Relaxed structures: Ga8P3As3Sb2

One point defect at a time was put into Ga8P3As3Sb2: P vacancy (site 3 of 3); As-on-Ga antisite (site 2 of 8); Ga vacancy (site 6 of 8). The perfect cell has 32 atoms. Its lattice was held, and the atoms relaxed.

Ga8P3As3Sb2 (Pm), relaxed in PBEsol (VASP):
{"group": "Pm", "cell": {"a": 6.964, "b": 4.027, "c": 13.347, "beta": 100.06}, "sites": [["As", "1a", 0.0525, 0, 0.1805], ["As", "1a", 0.3079, 0, 0.9305], ["As", "1a", 0.82, 0, 0.4476], ["Ga", "1a", 0.2474, 0, 0.744], ["Ga", "1a", 0.5179, 0, 0.5135], ["Ga", "1a", 0.7646, 0, 0.2609], ["Ga", "1a", 0.9872, 0, 0.9919], ["Ga", "1b", 0.2329, 0.5, 0.2417], ["Ga", "1b", 0.505, 0.5, 0.9849], ["Ga", "1b", 0.7513, 0.5, 0.7504], ["Ga", "1b", 0.9942, 0.5, 0.514], ["P", "1a", 0.5676, 0, 0.6935], ["P", "1b", 0.0616, 0.5, 0.6922], ["P", "1b", 0.8129, 0.5, 0.9308], ["Sb", "1b", 0.3119, 0.5, 0.4404], ["Sb", "1b", 0.565, 0.5, 0.1833]]}

A neutral P vacancy (site 3 of 3) in Ga8P3As3Sb2 (Pm), 32-atom cell, relaxed in r2SCAN (VASP):
31
Lattice="-6.983 4.0354 0.0012 -6.983 -4.0354 0.0012 4.653 0 13.1722" pbc="T T T"
Sb -3.329 2.018 2.17
Sb -3.431 -2.018 2.428
As -6.976 0.023 2.416
As 0.007 -0.023 2.414
Ga -5.877 -2.018 3.196
Ga -5.756 2.018 3.176
Ga -9.219 -0.032 3.407
Ga -2.236 0.032 3.406
Sb -5.861 -2.018 5.821
As -9.322 -0.01 5.881
As -2.339 0.01 5.88
Sb -5.859 2.018 5.853
Ga -4.588 -4.028 6.798
Ga -1.32 -2.018 6.799
Ga -4.588 -0.007 6.798
Ga -1.278 2.018 6.774
P -1.241 2.018 9.119
P -1.391 -2.018 9.187
P -4.728 0.017 9.171
P 2.254 -0.017 9.17
Ga -0.111 -0.053 9.79
Ga -7.094 0.053 9.791
Ga -3.543 2.018 9.871
Ga -3.749 -2.018 10.18
As -6.942 -0.034 12.232
As 0.041 0.034 12.231
P -3.49 2.018 12.257
Ga -5.373 -2.018 12.571
Ga -5.785 2.018 12.992
Ga -2.242 0.192 13.133
Ga -2.242 3.843 13.133

A neutral P vacancy (site 3 of 3) in Ga8P3As3Sb2 (Pm), 32-atom cell, relaxed in PBEsol (VASP):
31
Lattice="-6.9642 4.0269 0.0026 -6.9642 -4.0269 0.0026 4.6379 0 13.14" pbc="T T T"
Sb -3.326 2.013 2.139
Sb -3.424 -2.013 2.393
As -6.977 0.017 2.369
As -0.013 -0.017 2.366
Ga -5.763 2.013 3.133
Ga -5.877 -2.013 3.174
Ga -9.195 -0.033 3.406
Ga -2.231 0.033 3.404
Sb -5.847 -2.013 5.795
Sb -5.834 2.013 5.83
As -9.291 -0.004 5.872
As -2.327 0.004 5.869
Ga -4.572 -4.012 6.823
Ga -1.301 -2.013 6.822
Ga -4.572 -0.015 6.823
Ga -1.277 2.013 6.784
P -1.231 2.013 9.117
P -1.361 -2.013 9.197
P -4.698 -0.001 9.181
P 2.266 0.001 9.178
Ga -7.056 0.045 9.796
Ga -0.092 -0.045 9.794
Ga -3.538 2.013 9.858
Ga -3.681 -2.013 10.239
As -6.929 -0.065 12.233
As 0.035 0.065 12.231
P -3.5 2.013 12.226
Ga -5.28 -2.013 12.519
Ga -5.788 2.013 12.911
Ga -2.329 0.087 13.012
Ga -2.329 3.94 13.012

A neutral As-on-Ga antisite (site 2 of 8) in Ga8P3As3Sb2 (Pm), 32-atom cell, relaxed in r2SCAN (VASP):
32
Lattice="-6.983 4.0354 0.0012 -6.983 -4.0354 0.0012 4.653 0 13.1722" pbc="T T T"
Sb -3.462 -2.018 2.393
As -7.031 0.006 2.393
As -0.048 -0.006 2.392
Sb -3.477 2.018 2.431
Ga -5.927 -2.018 3.18
Ga -5.923 2.018 3.217
Ga -9.226 -0.009 3.434
Ga -2.244 0.009 3.433
Sb -5.808 -2.018 5.799
Sb -5.825 2.018 5.832
As -9.287 0.014 5.892
As -2.304 -0.014 5.891
Ga -1.236 2.018 6.732
Ga -1.234 -2.018 6.789
Ga -11.539 0.001 6.788
Ga -4.556 -0.001 6.786
P -1.186 -2.018 9.137
P -1.186 2.018 9.077
P -4.635 0 9.158
P 2.348 0 9.156
Ga -6.997 -0.011 9.78
Ga -0.014 0.011 9.778
Ga -3.488 -2.018 9.892
Ga -3.473 2.018 9.87
As -7.072 -0.105 12.243
As -0.089 0.105 12.242
P -3.482 -2.018 12.275
P -3.355 2.018 12.259
As -5.734 2.018 12.871
Ga -5.742 -2.018 13.002
Ga -2.416 -0.009 13.094
Ga 4.567 0.009 13.093

A neutral As-on-Ga antisite (site 2 of 8) in Ga8P3As3Sb2 (Pm), 32-atom cell, relaxed in PBEsol (VASP):
32
Lattice="-6.9642 4.0269 0.0026 -6.9642 -4.0269 0.0026 4.6379 0 13.14" pbc="T T T"
Sb -3.444 -2.013 2.38
As -7.016 0.003 2.389
As -0.052 -0.003 2.387
Sb -3.477 2.013 2.421
Ga -5.903 -2.013 3.167
Ga -5.916 2.013 3.213
Ga -9.206 -0.015 3.432
Ga -2.242 0.015 3.429
Sb -5.788 -2.013 5.781
Sb -5.813 2.013 5.82
As -9.262 0.012 5.883
As -2.298 -0.012 5.88
Ga -1.228 2.013 6.719
Ga -1.234 -2.013 6.777
Ga -11.51 0 6.778
Ga -4.546 0 6.775
P -1.185 -2.013 9.119
P -4.625 0.001 9.141
P 2.339 -0.001 9.138
P -1.182 2.013 9.06
Ga -6.98 -0.01 9.754
Ga -0.016 0.01 9.751
Ga -3.465 2.013 9.846
Ga -3.481 -2.013 9.864
P -3.47 -2.013 12.243
As -7.056 -0.103 12.217
As -0.091 0.103 12.214
P -3.344 2.013 12.229
As -5.721 2.013 12.836
Ga -5.721 -2.013 12.968
Ga -2.417 -0.011 13.065
Ga 4.547 0.011 13.063

A neutral Ga vacancy (site 6 of 8) in Ga8P3As3Sb2 (Pm), 32-atom cell, relaxed in r2SCAN (VASP):
31
Lattice="-6.983 4.0354 0.0012 -6.983 -4.0354 0.0012 4.653 0 13.1722" pbc="T T T"
As -7.065 0.007 2.379
As -0.082 -0.007 2.378
Sb -3.465 2.018 2.41
Sb -3.575 -2.018 2.456
Ga -5.925 2.018 3.198
Ga -6.035 -2.018 3.35
Ga -9.236 0.034 3.505
Ga -2.253 -0.034 3.504
Sb -5.818 2.018 5.818
As -9.164 -0.113 5.93
As -2.181 0.113 5.929
Sb -6.318 -2.018 6.012
Ga -4.51 -3.962 6.737
Ga -1.284 -2.018 6.711
Ga -4.51 -0.073 6.737
P -1.099 2.018 9
P -1.141 -2.018 9.081
P -4.591 0.002 9.114
P 2.392 -0.002 9.112
Ga -6.967 -0.03 9.746
Ga 0.016 0.03 9.745
Ga -3.381 2.018 9.822
Ga -3.438 -2.018 9.865
As -6.992 -0.006 12.234
As -0.009 0.006 12.233
P -3.472 2.018 12.246
P -3.459 -2.018 12.251
Ga -5.741 -2.018 12.954
Ga -5.764 2.018 12.973
Ga -2.387 0.003 13.054
Ga 4.596 -0.003 13.053

A neutral Ga vacancy (site 6 of 8) in Ga8P3As3Sb2 (Pm), 32-atom cell, relaxed in PBEsol (VASP):
31
Lattice="-6.9642 4.0269 0.0026 -6.9642 -4.0269 0.0026 4.6379 0 13.14" pbc="T T T"
As -7.037 -0.002 2.368
As -0.073 0.002 2.365
Sb -3.439 2.013 2.407
Sb -3.564 -2.013 2.458
Ga -5.917 2.013 3.198
Ga -6.024 -2.013 3.385
Ga -9.206 0.038 3.523
Ga -2.242 -0.038 3.521
Sb -5.798 2.013 5.813
As -9.104 -0.166 5.949
As -2.14 0.166 5.946
Sb -6.413 -2.013 6.044
Ga -4.499 -3.928 6.72
Ga -1.296 -2.013 6.691
Ga -4.499 -0.099 6.72
P -1.102 2.013 8.898
P -1.13 -2.013 9.058
P -4.583 0 9.091
P 2.382 0 9.089
Ga -6.957 -0.046 9.712
Ga 0.007 0.046 9.709
Ga -3.425 -2.013 9.833
Ga -3.365 2.013 9.782
P -3.451 -2.013 12.218
As -6.975 -0.005 12.198
As -0.011 0.005 12.196
P -3.465 2.013 12.204
Ga -5.728 -2.013 12.92
Ga -5.749 2.013 12.943
Ga -2.385 0.006 13.011
Ga 4.58 -0.006 13.008
